Hexagonal IrNiSi from first principles

IrNiSi was derived from PdNiSi (P-62m) by replacing Pd by Ir.

Method
Structure relaxed by r2SCAN in the program VASP. Relaxed separately: the machine-learned potential PET-OMat-S.

Computing times, on virtual CPUs of a shared Intel Xeon server
Method | k-points | One run
r2SCAN (VASP) | 7×7×10 | 3.4 min on 2 CPUs
r2SCAN+rVV10 (VASP) | 7×7×10 | 5.2 min on 2 CPUs
PET-OMat-S | n/a | under 1 s on 1 CPU
One run is the wall time to compute the 9-atom cell from scratch, at fixed geometry with those k-points, plus any analysis of its bands, orbitals and charges, which differs between methods.

The properties listed below are for a state with no moment on Ni. The density of states is a broadened average over interpolated bands, and can be 20% or more from the value at the Fermi level itself.

Structure
The crystal is hexagonal, P-62m (No. 189), with a = 5.869 Å, c = 3.669 Å. Its sites are Si 2c (1/3, 2/3, 0), 1b (0, 0, 1/2); Ni 3f (0, 0.2497, 0); Ir 3g (0, 0.5916, 1/2).

Properties
Property | r2SCAN | PET-OMat-S
Formation energy (eV/atom) | −0.526 | −0.522
Volume per atom (Å³) | 12.16 | 12.40
Bulk modulus (GPa) | n/a | 238
Density of states within 0.4 eV of E_F (states/eV per atom) | 0.51 | n/a

It has no band gap in r2SCAN, and the states at the Fermi level are mainly Ir d and Ni d.

Stability
At 0 K, PET-OMat-S finds no imaginary vibration in a supercell of 72 atoms.